Magnetic moments of KMn3TaO9 (Pmn21)

The starting structure is that of KTi3NbO9 (Pmn21), with Ti replaced by Mn, and Nb replaced by Ta.

Method
VASP relaxed the atoms and the lattice in PBE+U, with PBE PAW potentials (O, K_sv, Mn_pv, Ta_pv), a 520 eV cutoff, Gaussian smearing of 0.05 eV, U = 3.9 eV on Mn d and 6×4×2 k-points along the computed cell's own vectors. r2SCAN was run once at that geometry, with no U, from the same starting spins. The spins are collinear and spin–orbit coupling is left out, so no moment has an orbital part. An atom's moment is the part within a sphere round it, so the atoms' moments needn't add up to the cell's. In a test, such moments on V to Ni lay typically 0.2 to 0.4 μB from measured ordered moments. In a test, a search of spin orders like the one below ended with antiparallel spins for three in four known antiferromagnets, and with parallel ones for seven in eight ferromagnets.

Computing times, on virtual CPUs of a shared server
Method | k-points | Work | Runs | Total CPU time
PBE+U (VASP) | 6×4×2 | 1 cell of 28 atoms, relaxed | 6 | 6.2 h
r2SCAN (VASP) | 6×4×2 | 1 cell of 28 atoms, fixed geometry | 1 | 2.1 h
A total includes any relaxation, mostly from another method's geometry, and further runs for band edges, spin states, other properties or references, whose cells and meshes can differ.

In a metal, r2SCAN tends to overstate moments. The PBE+U formation energy is against the pure elements, each relaxed by the same method but with no U on Mn. It includes the fitted corrections of Wang et al. (2021) that the Materials Project uses: −0.687 eV for each O and −1.668 eV for each Mn. In a test on known compounds, such values lay typically 0.05 eV per atom from measured enthalpies, and over 0.18 in one case of ten. It doesn't show whether the crystal is stable against other compounds.

Results
Property | Method and value
Net spin moment of the 28-atom cell | PBE+U gives 18.00 μB, r2SCAN gives 18.00 μB
Formation energy | PBE+U gives −2.184 eV/atom
Volume | PBE+U gives 12.64 Å³ per atom

In PBE+U the state given has parallel spins, and no gap or one of under 0.1 eV. Its spins started with sizes of 5 μB on Mn. The crystal was first relaxed from a start with parallel spins, and two other patterns of signs were then tried at that geometry. The first state is the one given. The nearest other had antiparallel spins that don't cancel, with a net moment of 6.00 μB for this cell, and lay 17 meV per atom of Mn above it. An order that wasn't tried may lie lower. The relaxation kept the symmetry of the atoms and their starting spins. Any distortions of under 0.02 Å were then averaged out.

Structure
The crystal is orthorhombic, Pmn21 (No. 31), with a = 3.849 Å, b = 6.253 Å, c = 14.703 Å. These and the sites are of the conventional cell, and the computed one has 28 atoms.

Element | Site | Position | Spin moment in PBE+U (μB) | Spin moment in r2SCAN (μB)
O | 2a | 0, 0.6533, 0.9923 | −0.17 | −0.08
O | 2a | 0, 0.6319, 0.5133 | −0.13 | −0.05
O | 2a | 0, 0.8408, 0.2456 | −0.03 | 0.00
O | 2a | 0, 0.0659, 0.4110 | −0.02 | 0.05
O | 2a | 0, 0.0890, 0.1013 | −0.12 | 0.14
O | 2a | 0, 0.4609, 0.3533 | −0.03 | 0.03
O | 2a | 0, 0.4856, 0.1482 | −0.16 | −0.01
O | 2a | 0, 0.2395, 0.9071 | 0.00 | 0.02
O | 2a | 0, 0.2148, 0.5908 | −0.16 | 0.00
K | 2a | 0, 0.7570, 0.7433 | 0.00 | 0.00
Mn | 2a | 0, 0.3247, 0.4662 | 3.18 | 2.84
Mn | 2a | 0, 0.3364, 0.0408 | 3.14 | 2.77
Mn | 2a | 0, 0.7785, 0.1177 | 3.34 | 2.98
Ta | 2a | 0, 0.7751, 0.3689 | 0.04 | 0.04